Relaxed structures: GaAl3BAs5

In GaAl3BAs5, every As atom was replaced by P or Sb. Each began in the structure of GaAl3BAs5, and the atoms and the lattice relaxed within its symmetry.

GaAl3BAs5 (R3m), relaxed in PBEsol (VASP):
{"group": "R3m", "cell": {"a": 3.893, "c": 48.154}, "sites": [["Al", "3a", 0, 0, 0.0011], ["Al", "3a", 0, 0, 0.1964], ["Al", "3a", 0, 0, 0.4038], ["As", "3a", 0, 0, 0.052], ["As", "3a", 0, 0, 0.2473], ["As", "3a", 0, 0, 0.455], ["As", "3a", 0, 0, 0.6495], ["As", "3a", 0, 0, 0.8446], ["B", "3a", 0, 0, 0.8015], ["Ga", "3a", 0, 0, 0.5989]]}

GaAl3BP5 (R3m), relaxed in PBEsol (VASP):
{"group": "R3m", "cell": {"a": 3.734, "c": 46.312}, "sites": [["Al", "3a", 0, 0, 0.5958], ["Al", "3a", 0, 0, 0.8037], ["Al", "3a", 0, 0, 0.9988], ["B", "3a", 0, 0, 0.1984], ["Ga", "3a", 0, 0, 0.4012], ["P", "3a", 0, 0, 0.156], ["P", "3a", 0, 0, 0.3507], ["P", "3a", 0, 0, 0.5447], ["P", "3a", 0, 0, 0.7529], ["P", "3a", 0, 0, 0.9479]]}

GaAl3BSb5 (R3m), relaxed in PBEsol (VASP):
{"group": "R3m", "cell": {"a": 4.223, "c": 52.308}, "sites": [["Al", "3a", 0, 0, 0.0011], ["Al", "3a", 0, 0, 0.1967], ["Al", "3a", 0, 0, 0.4039], ["B", "3a", 0, 0, 0.801], ["Ga", "3a", 0, 0, 0.5989], ["Sb", "3a", 0, 0, 0.0519], ["Sb", "3a", 0, 0, 0.2476], ["Sb", "3a", 0, 0, 0.455], ["Sb", "3a", 0, 0, 0.6493], ["Sb", "3a", 0, 0, 0.8447]]}

GaAl3BP5 (R3m), held on the lattice of GaAl3BAs5, relaxed in r2SCAN (VASP):
{"group": "R3m", "cell": {"a": 3.9, "c": 48.089}, "sites": [["Al", "3a", 0, 0, 0.5964], ["Al", "3a", 0, 0, 0.8041], ["Al", "3a", 0, 0, 0.999], ["B", "3a", 0, 0, 0.1975], ["Ga", "3a", 0, 0, 0.4014], ["P", "3a", 0, 0, 0.1556], ["P", "3a", 0, 0, 0.3503], ["P", "3a", 0, 0, 0.545], ["P", "3a", 0, 0, 0.7529], ["P", "3a", 0, 0, 0.9478]]}

GaAl3BP5 (R3m), held on the lattice of GaAl3BAs5, relaxed in PBEsol (VASP):
{"group": "R3m", "cell": {"a": 3.893, "c": 48.154}, "sites": [["Al", "3a", 0, 0, 0.5962], ["Al", "3a", 0, 0, 0.8041], ["Al", "3a", 0, 0, 0.999], ["B", "3a", 0, 0, 0.1976], ["Ga", "3a", 0, 0, 0.4015], ["P", "3a", 0, 0, 0.1558], ["P", "3a", 0, 0, 0.3505], ["P", "3a", 0, 0, 0.5447], ["P", "3a", 0, 0, 0.7529], ["P", "3a", 0, 0, 0.9478]]}
